LiCdSeCl (R3m)

LiCdSeCl was built from LiMgSeCl (R3m) by replacing Mg by Cd.

Method
The geometry is from r2SCAN (VASP, 520 eV cutoff) under symmetry constraints. Single-point runs followed with the hybrid HSE06 (VASP).

Computing times, on virtual CPUs of a shared Intel Xeon server
Method | k-points | One run
r2SCAN (VASP) | 8×8×8 | not given
rSCAN (GPAW) | 8×8×8 | 7.9 min on 2 CPUs
TASK (GPAW) | 8×8×8 | 5.2 min on 2 CPUs
DD-PBE0 (VASP) | 5×5×5 | not given
HSE06 (VASP) | 4×4×4 | not given
One run is the wall time to compute the 4-atom cell from scratch, at fixed geometry with those k-points, plus any analysis of its bands, orbitals and charges, which differs between methods. One run of DD-PBE0 (VASP) leaves out the run for its permittivity. Semilocal runs correct the energies, forces and stresses of HSE06 (VASP) for a coarse k-mesh, and a single run's time leaves them out.

For the thermal conductivity, force constants were fitted to randomly displaced supercells, with k-meshes of their own, for the phonons' Boltzmann equation with three-phonon, four-phonon and isotope scattering. The crystal is perfect, ordered and at its 0 K volume, and conduction and scattering by electrons are left out. With r2SCAN or PBEsol, half of about 90 measured crystals came within a fifth and nine in ten within a factor of 2, not counting the softest and most anharmonic, for which no value is given. Heat that tunnels between modes is added, by Wigner's formula. Where no program gave Born charges under r2SCAN, PBEsol's were used, which in eleven tests changed a value by up to 4%. Where vibrations are sensitive to thermal motion, as here, PBEsol has typically come out a sixth too low. A learned potential lacks long-range dipole forces, and is typically 10 to 25% from DFT. The HSE06 k-mesh is coarse, which can put its gap about 0.05 eV off.

Structure
data_LiCdSeCl
_symmetry_space_group_name_H-M 'R3m'
_symmetry_Int_Tables_number 160
_cell_length_a 4.245
_cell_length_b 4.245
_cell_length_c 20.003
_cell_angle_alpha 90
_cell_angle_beta 90
_cell_angle_gamma 120
loop_
_atom_site_label
_atom_site_fract_x
_atom_site_fract_y
_atom_site_fract_z
Li1 0 0 0.0023
Cd1 0 0 0.5002
Cl1 0 0 0.3669
Se1 0 0 0.8748

Properties
Band gap (eV): r2SCAN gives 2.03, HSE06 gives 2.55
Formation energy (eV/atom): r2SCAN gives −1.313
Volume per atom (Å³): r2SCAN gives 26.02
Mean lattice thermal conductivity at 300 K (W/(m K)): r2SCAN gives 2.58

In r2SCAN the gap is direct; the valence edge is mainly Se p; the conduction edge is mainly Cd s and Se s. PBEsol in the program GPAW disagrees on the mean lattice thermal conductivity at 300 K, giving 3.43 W/(m K). LDA in the program Quantum ESPRESSO disagrees on the band gap, giving 1.31 eV.

Stability
At 0 K, PBEsol in the program GPAW finds no imaginary vibration at the zone centre.